Relaxed structures: MgSiP2

A uniaxial stress strained MgSiP2 along [001]. Positive strain is tensile. The atoms and the rest of the lattice relaxed, so that the only stress is the imposed one.

MgSiP2 (I-42d), relaxed in PBEsol (VASP):
{"group": "I-42d", "cell": {"a": 5.735, "c": 10.076}, "sites": [["Mg", "4b", 0, 0, 0.5], ["P", "8d", 0.2074, 0.25, 0.125], ["Si", "4a", 0, 0, 0]]}

MgSiP2 (I-42d), relaxed in PBE (GPAW):
{"group": "I-42d", "cell": {"a": 5.75, "c": 10.27}, "sites": [["Mg", "4b", 0, 0, 0.5], ["P", "8d", 0.2083, 0.25, 0.125], ["Si", "4a", 0, 0, 0]]}

MgSiP2 (I-42d), relaxed in SCAN (VASP):
{"group": "I-42d", "cell": {"a": 5.703, "c": 10.18}, "sites": [["Mg", "4b", 0, 0, 0.5], ["P", "8d", 0.2072, 0.25, 0.125], ["Si", "4a", 0, 0, 0]]}

MgSiP2 (I-42d), -1.6% uniaxial strain along [001], relaxed in PBEsol (VASP):
{"group": "I-42d", "cell": {"a": 5.768, "c": 9.915}, "sites": [["Mg", "4b", 0, 0, 0.5], ["P", "8d", 0.2071, 0.25, 0.125], ["Si", "4a", 0, 0, 0]]}

MgSiP2 (I-42d), -1.6% uniaxial strain along [001], relaxed in PBE (GPAW):
{"group": "I-42d", "cell": {"a": 5.783, "c": 10.105}, "sites": [["Mg", "4b", 0, 0, 0.5], ["P", "8d", 0.208, 0.25, 0.125], ["Si", "4a", 0, 0, 0]]}

MgSiP2 (I-42d), -1.6% uniaxial strain along [001], relaxed in SCAN (VASP):
{"group": "I-42d", "cell": {"a": 5.736, "c": 10.018}, "sites": [["Mg", "4b", 0, 0, 0.5], ["P", "8d", 0.2068, 0.25, 0.125], ["Si", "4a", 0, 0, 0]]}

MgSiP2 (I-42d), -0.8% uniaxial strain along [001], relaxed in PBEsol (VASP):
{"group": "I-42d", "cell": {"a": 5.752, "c": 9.996}, "sites": [["Mg", "4b", 0, 0, 0.5], ["P", "8d", 0.2073, 0.25, 0.125], ["Si", "4a", 0, 0, 0]]}

MgSiP2 (I-42d), -0.8% uniaxial strain along [001], relaxed in PBE (GPAW):
{"group": "I-42d", "cell": {"a": 5.767, "c": 10.187}, "sites": [["Mg", "4b", 0, 0, 0.5], ["P", "8d", 0.2081, 0.25, 0.125], ["Si", "4a", 0, 0, 0]]}

MgSiP2 (I-42d), -0.8% uniaxial strain along [001], relaxed in SCAN (VASP):
{"group": "I-42d", "cell": {"a": 5.719, "c": 10.099}, "sites": [["Mg", "4b", 0, 0, 0.5], ["P", "8d", 0.207, 0.25, 0.125], ["Si", "4a", 0, 0, 0]]}

MgSiP2 (I-42d), +0.8% uniaxial strain along [001], relaxed in PBEsol (VASP):
{"group": "I-42d", "cell": {"a": 5.718, "c": 10.157}, "sites": [["Mg", "4b", 0, 0, 0.5], ["P", "8d", 0.2076, 0.25, 0.125], ["Si", "4a", 0, 0, 0]]}

MgSiP2 (I-42d), +0.8% uniaxial strain along [001], relaxed in PBE (GPAW):
{"group": "I-42d", "cell": {"a": 5.734, "c": 10.351}, "sites": [["Mg", "4b", 0, 0, 0.5], ["P", "8d", 0.2085, 0.25, 0.125], ["Si", "4a", 0, 0, 0]]}

MgSiP2 (I-42d), +0.8% uniaxial strain along [001], relaxed in SCAN (VASP):
{"group": "I-42d", "cell": {"a": 5.686, "c": 10.262}, "sites": [["Mg", "4b", 0, 0, 0.5], ["P", "8d", 0.2073, 0.25, 0.125], ["Si", "4a", 0, 0, 0]]}

MgSiP2 (I-42d), +1.6% uniaxial strain along [001], relaxed in PBEsol (VASP):
{"group": "I-42d", "cell": {"a": 5.701, "c": 10.238}, "sites": [["Mg", "4b", 0, 0, 0.5], ["P", "8d", 0.2077, 0.25, 0.125], ["Si", "4a", 0, 0, 0]]}

MgSiP2 (I-42d), +1.6% uniaxial strain along [001], relaxed in PBE (GPAW):
{"group": "I-42d", "cell": {"a": 5.717, "c": 10.434}, "sites": [["Mg", "4b", 0, 0, 0.5], ["P", "8d", 0.2087, 0.25, 0.125], ["Si", "4a", 0, 0, 0]]}

MgSiP2 (I-42d), +1.6% uniaxial strain along [001], relaxed in SCAN (VASP):
{"group": "I-42d", "cell": {"a": 5.67, "c": 10.343}, "sites": [["Mg", "4b", 0, 0, 0.5], ["P", "8d", 0.2075, 0.25, 0.125], ["Si", "4a", 0, 0, 0]]}

MgSiP2 (I-42d), +1.6% uniaxial strain along [001], other dimensions held, relaxed in PBEsol (VASP):
{"group": "I-42d", "cell": {"a": 5.735, "c": 10.238}, "sites": [["Mg", "4b", 0, 0, 0.5], ["P", "8d", 0.2071, 0.25, 0.125], ["Si", "4a", 0, 0, 0]]}

MgSiP2 (I-42d), +1.6% uniaxial strain along [001], other dimensions held, relaxed in PBE (GPAW):
{"group": "I-42d", "cell": {"a": 5.75, "c": 10.434}, "sites": [["Mg", "4b", 0, 0, 0.5], ["P", "8d", 0.2081, 0.25, 0.125], ["Si", "4a", 0, 0, 0]]}

MgSiP2 (I-42d), +1.6% uniaxial strain along [001], other dimensions held, relaxed in SCAN (VASP):
{"group": "I-42d", "cell": {"a": 5.703, "c": 10.343}, "sites": [["Mg", "4b", 0, 0, 0.5], ["P", "8d", 0.2069, 0.25, 0.125], ["Si", "4a", 0, 0, 0]]}
